Computed properties of Sr2ZnAsSb (Cmc21)

Sr2ZnAsSb was built from Sr2ZnAsBi (Cmc21) by replacing Bi by Sb.

Method
Structure relaxed by PBEsol in the program VASP. Also run on that structure: the hybrid HSE06 (VASP). Relaxed separately: the machine-learned potential PET-OMat-S+D3(BJ) and r2SCAN (GPAW).

Computing times, on virtual CPUs of a shared Intel Xeon server
Method | k-points | One run
PBEsol (VASP) | 6×3×6 | not given
r2SCAN (GPAW) | 6×3×6 | 17 min on 8 CPUs
r2SCAN0 (VASP) | 3×2×3 | not given
HSE06 (VASP) | 3×2×3 | not given
PET-OMat-S+D3(BJ) | n/a | under 1 s on 1 CPU
One run is the wall time to compute the 10-atom cell from scratch, at fixed geometry with those k-points, plus any analysis of its bands, orbitals and charges, which differs between methods.

Spin-orbit coupling is left out of the properties listed below, though the crystal holds Sb.

Structure
The crystal is orthorhombic (Cmc21). Its primitive cell in extended XYZ format, in Å:
10
Lattice="4.3998 0 0 0 0 7.2301 2.1999 -9.1586 0" pbc="T T T"
Zn 2.2 -2.27 4.356
Zn 4.4 -6.889 0.741
As 2.2 -1.307 2.113
As 4.4 -7.852 5.728
Sr 2.2 -8.934 3.742
Sr 4.4 -0.225 0.127
Sr 2.2 -5.594 5.584
Sr 4.4 -3.564 1.969
Sb 2.2 -6.115 1.955
Sb 4.4 -3.044 5.57

Properties
Property | Method and value
Band gap (eV) | PBEsol gives 0.11, HSE06 gives 0.73, r2SCAN gives 0.46
Formation energy (eV/atom) | PBEsol gives −0.891, PET-OMat-S+D3(BJ) gives −0.887, r2SCAN gives −1.089
Volume per atom (Å³) | PBEsol gives 29.13, PET-OMat-S+D3(BJ) gives 29.12, r2SCAN gives 30.17
Bulk modulus (GPa) | PBEsol gives 38, PET-OMat-S+D3(BJ) gives 37
Harmonic-mean electron mass (m_e) | r2SCAN gives 0.564
Harmonic-mean hole mass (m_e) | r2SCAN gives 0.21

r2SCAN0 typically makes a semiconductor's gap 0.7 eV too wide. The hybrid r2SCAN0 in the program VASP disagrees on the band gap, giving 1.59 eV.

Stability
At 0 K, PBEsol finds no imaginary vibration at the zone centre.